Computed properties of AgSbSe (Pmn21)

This crystal was derived from CuSbSe (Pmn21) by replacing Cu by Ag.

Structure relaxed by r2SCAN in our DFT code. Relaxed separately: PBEsol (our DFT code).

Computing times, on virtual CPUs of a shared AMD EPYC server
Method | k-points | One run
r2SCAN (our DFT code) | 9×7×6 | 1.8 min on 1 CPU
PBEsol (our DFT code) | 9×7×6 | 70 s on 1 CPU
r2SCAN-L (VASP) | 9×7×6 | not given
r2SCAN+rVV10 (VASP) | 9×7×6 | not given
HSE06 (our DFT code) | 7×6×5 | 2 min on 4 CPUs
One run is the wall time to compute the 6-atom cell from scratch, at fixed geometry with those k-points, plus any analysis of its bands, orbitals and charges, which differs between methods.

The plasma energy is the unscreened one, from the bands' slopes on the Fermi surface, which was sampled on a fine grid of its own, and not on the k-mesh. It is not the plasmon's energy, which is shifted by transitions between bands. Among metals that have been measured, Drude fits to optical data mostly come within 10% of such values for simple and noble metals. They are up to about 40% lower for transition metals and their compounds, and lower still for strongly correlated ones. The mean over directions is a root mean square. The product ρλ of resistivity and mean free path follows from the Fermi surface alone, which was sampled on a fine grid of its own, and not on the k-mesh. It assumes one mean free path λ for all electrons, and gives neither ρ nor λ by itself. The smaller it is, the less resistivity a thin film's or wire's surfaces add. As a guide to real films it is rough: among metals that have been measured, fits to resistivity against thickness match it for some, and are larger for most, at times tenfold. The mean over directions is a harmonic one.

data_AgSbSe
_symmetry_space_group_name_H-M 'Pmn21'
_symmetry_Int_Tables_number 31
_cell_length_a 4.001
_cell_length_b 5.572
_cell_length_c 6.802
_cell_angle_alpha 90
_cell_angle_beta 90
_cell_angle_gamma 90
loop_
_atom_site_label
_atom_site_fract_x
_atom_site_fract_y
_atom_site_fract_z
Ag1 0 0.2321 0.0014
Se1 0 0.0796 0.6141
Sb1 0 0.4375 0.3815

Property | r2SCAN | PBEsol
Formation energy (eV/atom) | −0.059 | −0.039
Volume per atom (Å³) | 25.27 | 24.25
Drude plasma energy (mean over directions), in eV | 3.74 | 3.69
Resistivity times mean free path, ρλ (mean over directions), in 10⁻¹⁶ Ω m² | 23.9 | 22.8

It has no band gap in r2SCAN. It has none in HSE06 either.

At 0 K, PBEsol in the program VASP finds no imaginary vibration at the zone centre, though the machine-learned potential PET-OMat-S finds a vibration that is very soft or unstable.